Relaxed structures: Pd4InGa5

In Pd4InGa5, every Pd atom was replaced by Ni or Ag. Each began in the structure of Pd4InGa5, and the atoms and the lattice relaxed within its symmetry.

Pd4InGa5 (Cm), relaxed in PBEsol (VASP):
{"group": "Cm", "cell": {"a": 12.855, "b": 4.265, "c": 7.409, "beta": 124.93}, "sites": [["Ga", "2a", 0.1803, 0.5, 0.3457], ["Ga", "2a", 0.3199, 0, 0.6454], ["Ga", "2a", 0.3226, 0.5, 0.1631], ["Ga", "2a", 0.4931, 0.5, 0.9927], ["Ga", "2a", 0.4973, 0, 0.4985], ["In", "2a", 0.1844, 0, 0.8499], ["Pd", "2a", 0.0717, 0.5, 0.909], ["Pd", "2a", 0.0762, 0, 0.4056], ["Pd", "2a", 0.4196, 0.5, 0.5857], ["Pd", "2a", 0.4348, 0, 0.1044]]}

Pd4InGa5 (Cm), relaxed in SOGGA (VASP):
{"group": "Cm", "cell": {"a": 12.79, "b": 4.245, "c": 7.37, "beta": 124.89}, "sites": [["Ga", "2a", 0.0026, 0.5, 0.5013], ["Ga", "2a", 0.0071, 0, 0.0076], ["Ga", "2a", 0.1772, 0, 0.8369], ["Ga", "2a", 0.1799, 0.5, 0.354], ["Ga", "2a", 0.3197, 0, 0.6544], ["In", "2a", 0.3157, 0.5, 0.1502], ["Pd", "2a", 0.0652, 0.5, 0.8954], ["Pd", "2a", 0.0801, 0, 0.414], ["Pd", "2a", 0.4239, 0.5, 0.5949], ["Pd", "2a", 0.4285, 0, 0.0912]]}

Ni4InGa5 (Cm), relaxed in SOGGA (VASP):
{"group": "Cm", "cell": {"a": 12.107, "b": 4.032, "c": 7.001, "beta": 125.11}, "sites": [["Ga", "2a", 0.0025, 0.5, 0.5018], ["Ga", "2a", 0.007, 0, 0.007], ["Ga", "2a", 0.1745, 0, 0.8318], ["Ga", "2a", 0.1791, 0.5, 0.3564], ["Ga", "2a", 0.3204, 0, 0.6549], ["In", "2a", 0.3163, 0.5, 0.1504], ["Ni", "2a", 0.061, 0.5, 0.8918], ["Ni", "2a", 0.0765, 0, 0.4096], ["Ni", "2a", 0.4287, 0.5, 0.6014], ["Ni", "2a", 0.434, 0, 0.0949]]}

Ag4InGa5 (Cm), relaxed in SOGGA (VASP):
{"group": "Cm", "cell": {"a": 12.724, "b": 4.44, "c": 7.622, "beta": 120.4}, "sites": [["Ag", "2a", 0.0635, 0.5, 0.8737], ["Ag", "2a", 0.0768, 0, 0.4102], ["Ag", "2a", 0.4258, 0.5, 0.6069], ["Ag", "2a", 0.4269, 0, 0.0817], ["Ga", "2a", 0.0328, 0, 0.0319], ["Ga", "2a", 0.182, 0, 0.8384], ["Ga", "2a", 0.1852, 0.5, 0.3756], ["Ga", "2a", 0.3157, 0, 0.657], ["Ga", "2a", 0.4815, 0, 0.4714], ["In", "2a", 0.3098, 0.5, 0.1532]]}

Ag4InGa5 (Cm), held on the lattice of Pd4InGa5, relaxed in PBEsol (VASP):
{"group": "Cm", "cell": {"a": 12.855, "b": 4.265, "c": 7.409, "beta": 124.93}, "sites": [["Ag", "2a", 0.0194, 0.5, 0.8833], ["Ag", "2a", 0.0878, 0, 0.3992], ["Ag", "2a", 0.4304, 0, 0.1311], ["Ag", "2a", 0.4623, 0.5, 0.5987], ["Ga", "2a", 0.121, 0.5, 0.6389], ["Ga", "2a", 0.1798, 0.5, 0.3171], ["Ga", "2a", 0.3147, 0, 0.5], ["Ga", "2a", 0.336, 0.5, 0.1821], ["Ga", "2a", 0.3655, 0.5, 0.8471], ["In", "2a", 0.183, 0, 0.0025]]}

Ag4InGa5 (Cm), held on the lattice of Pd4InGa5, relaxed in SOGGA (VASP):
{"group": "Cm", "cell": {"a": 12.79, "b": 4.245, "c": 7.37, "beta": 124.89}, "sites": [["Ag", "2a", 0.0374, 0, 0.402], ["Ag", "2a", 0.0694, 0.5, 0.8665], ["Ag", "2a", 0.4125, 0.5, 0.6035], ["Ag", "2a", 0.4804, 0, 0.1152], ["Ga", "2a", 0.1344, 0, 0.1531], ["Ga", "2a", 0.1652, 0, 0.8193], ["Ga", "2a", 0.1844, 0.5, 0.4994], ["Ga", "2a", 0.3194, 0, 0.6811], ["Ga", "2a", 0.3794, 0, 0.3616], ["In", "2a", 0.3175, 0.5, 0.9984]]}
